Relaxed structures from a DFT study of Fe on C's site in SiC (F-43m)

They can include metastable forms and reference structures, such as a clean host or a free molecule. Learned potentials proposed many of the starting structures, and made any amorphous part.

A periodic cell (C35FeSi36), relaxed in HSE06:
72
Lattice="0 -4.3567 8.7134 8.7134 0 4.3567 -4.3567 8.7134 0" pbc="T T T"
C -1.042 3.226 1.072
Si 0.139 2.041 2.046
Si -2.148 4.331 2.181
Si -0.012 6.54 2.19
Si 2.233 -0.043 2.376
C -1.031 1.069 3.235
C 1.12 3.227 3.219
C -1.083 5.431 3.275
C 3.267 5.459 3.281
C 1.079 7.621 3.275
C 1.091 -1.131 3.353
C 3.315 1.101 3.351
Si -2.139 2.176 4.34
Si 0.009 4.319 4.334
Si 4.162 8.666 4.314
Si 0.004 -0.006 4.386
Si 4.388 -0.001 4.4
Si 2.193 2.195 4.371
Si 6.52 2.188 4.355
Si 4.352 4.366 4.367
Si -2.168 6.504 4.4
Si 2.143 6.508 4.364
C 1.092 1.115 5.443
C -1.08 3.262 5.441
C 1.074 5.418 5.445
C 3.277 -1.091 5.463
C 5.465 1.095 5.475
C 3.271 3.281 5.463
C -3.276 5.432 5.471
C 5.451 5.435 5.465
C 3.197 7.579 5.463
Si 2.188 0.039 6.518
Si -0.002 2.186 6.545
Si 4.367 2.191 6.545
Si -2.186 4.353 6.523
Si 2.18 4.362 6.547
Si 4.367 6.547 6.547
Si 0.001 -2.181 6.562
Si 4.355 -2.18 6.55
Si 6.538 -0.007 6.554
C 5.446 -1.086 7.638
C 1.084 -1.013 7.588
C -1.098 1.101 7.633
C 3.276 1.106 7.626
C -3.266 3.27 7.642
C 1.087 3.273 7.633
C 5.464 3.266 7.631
C -1.096 5.439 7.627
C 3.267 5.453 7.635
Si 6.537 -2.168 8.728
Si 2.227 -1.995 8.669
Si -0.002 0.02 8.711
Si 4.383 0.039 8.717
Si -2.193 2.16 8.738
Si 2.176 2.184 8.718
Si 0.008 4.37 8.725
Si 4.357 4.358 8.717
Fe 1.749 -3.942 9.14
C 5.424 -3.255 9.798
C 7.621 -1.086 9.826
C 3.306 -1.01 9.811
C 1.082 1.103 9.81
C 5.47 1.119 9.808
C -1.094 3.271 9.809
C 3.262 3.272 9.805
Si 4.338 -2.171 10.895
Si 2.188 0.022 10.896
Si 6.53 0.009 10.904
Si 4.358 2.195 10.9
Si 2.14 4.356 10.873
C 7.544 -3.26 11.946
C 5.431 -1.077 11.988

A periodic cell (C35FeSi36), relaxed in DD-RSH-CAM:
72
Lattice="0 -4.3567 8.7134 8.7134 0 4.3567 -4.3567 8.7134 0" pbc="T T T"
C -1.037 3.221 1.066
Si 0.136 2.041 2.05
Si -2.144 4.326 2.181
Si -0.015 6.545 2.188
Si 2.217 -0.026 2.375
C -1.03 1.062 3.233
C 1.126 3.223 3.216
C -1.08 5.43 3.273
C 3.268 5.462 3.28
C 1.078 7.62 3.274
C 1.091 -1.135 3.354
C 3.317 1.1 3.353
Si 8.517 -0.03 4.329
Si -2.137 2.176 4.336
Si 0.01 4.316 4.331
Si 0.006 -0.01 4.387
Si 4.387 -0.002 4.399
Si 2.196 2.194 4.374
Si 6.517 2.187 4.352
Si 4.352 4.368 4.368
Si -2.166 6.503 4.397
Si 2.144 6.511 4.365
C 1.094 1.112 5.443
C -1.079 3.26 5.44
C 1.072 5.417 5.444
C 3.277 -1.094 5.464
C 5.465 1.093 5.474
C 3.272 3.283 5.463
C -3.276 5.434 5.47
C 5.455 5.432 5.467
C 3.197 7.576 5.463
Si 2.189 0.036 6.519
Si 0.002 2.185 6.543
Si 4.366 2.189 6.543
Si -2.185 4.355 6.518
Si 2.179 4.363 6.547
Si 4.367 6.543 6.548
Si -0.001 -2.179 6.56
Si 4.353 -2.184 6.552
Si 6.534 -0.012 6.552
C 5.443 -1.088 7.641
C 1.084 -1.013 7.587
C -1.099 1.103 7.632
C 3.275 1.107 7.626
C -3.264 3.279 7.649
C 1.087 3.273 7.633
C 5.464 3.264 7.628
C -1.101 5.437 7.631
C 3.269 5.451 7.636
Si 6.535 -2.171 8.727
Si 2.213 -1.998 8.686
Si 0 0.022 8.708
Si 4.382 0.04 8.718
Si -2.192 2.159 8.738
Si 2.178 2.186 8.718
Si 0.011 4.371 8.725
Si 4.36 4.356 8.718
Fe 1.759 -3.953 9.128
C 5.423 -3.255 9.801
C 7.617 -1.086 9.825
C 3.309 -1.007 9.812
C 1.08 1.106 9.81
C 5.47 1.121 9.806
C -1.101 3.278 9.807
C 3.264 3.273 9.806
Si 4.338 -2.169 10.897
Si 2.189 0.026 10.895
Si 6.529 0.011 10.903
Si 4.362 2.2 10.903
Si 2.14 4.356 10.874
C 7.541 -3.258 11.942
C 5.431 -1.073 11.989

A periodic cell (C35FeSi36, charge +2, net moment 2 μB), relaxed in DD-RSH-CAM:
72
Lattice="0 -4.3567 8.7134 8.7134 0 4.3567 -4.3567 8.7134 0" pbc="T T T"
Si 0.042 0.049 0.059
C -1.155 3.314 1.071
Fe 1.654 1.639 1.659
Si -2.228 4.391 2.191
Si 0.049 6.488 2.192
Si 2.329 -0.317 2.335
Si -0.301 2.321 2.33
C 1.087 3.25 3.245
C 1.06 -1.163 3.326
C -1.164 1.066 3.322
C 3.252 1.069 3.25
C -1.087 5.435 3.274
C 3.271 5.444 3.271
C 1.102 7.619 3.271
Si -0.013 -0.008 4.374
Si 4.373 -0.019 4.363
Si 2.173 2.173 4.379
Si 6.51 2.177 4.353
Si -0.005 4.353 4.367
Si 4.349 4.352 4.357
Si -2.174 6.486 4.406
Si 2.206 6.546 4.356
C 3.273 -1.097 5.444
C 1.079 1.095 5.427
C 5.435 1.087 5.446
C -1.091 3.254 5.447
C 3.267 3.256 5.438
C 1.124 5.439 5.418
C 5.424 5.453 5.446
C -3.273 5.423 5.47
C 3.284 7.648 5.475
Si -0.014 -2.179 6.52
Si 2.189 0.037 6.496
Si 6.509 -0.008 6.539
Si -0.002 2.174 6.539
Si 4.354 2.179 6.538
Si -2.175 4.337 6.534
Si 2.182 4.345 6.532
Si 0.053 6.531 6.494
Si 4.333 6.513 6.542
C 5.438 -1.1 7.629
C 1.07 -1.044 7.561
C -1.093 1.078 7.617
C 3.266 1.087 7.624
C 1.095 3.255 7.621
C 5.434 3.267 7.634
C -1.026 5.414 7.565
C 3.255 5.431 7.629
C -3.245 3.291 7.666
Si 2.334 -2.037 8.411
Si 6.534 -2.187 8.712
Si -0.004 0.009 8.708
Si 4.36 0.008 8.709
Si -2.18 2.152 8.71
Si 2.187 2.179 8.717
Si 0.031 4.343 8.717
Si 4.346 4.353 8.724
Si 6.481 2.18 8.763
C 5.461 -3.283 9.812
C 3.253 -1.117 9.8
C 7.607 -1.094 9.801
C 1.104 1.066 9.793
C 5.412 1.089 9.842
C -1.031 3.193 9.784
C 3.269 3.265 9.816
Si 4.391 -2.197 10.883
Si 2.184 0.026 10.888
Si 6.524 -0.008 10.896
Si 4.352 2.199 10.924
Si 2.205 4.354 10.914
C 7.647 -3.244 12.013
C 5.429 -1.097 11.978
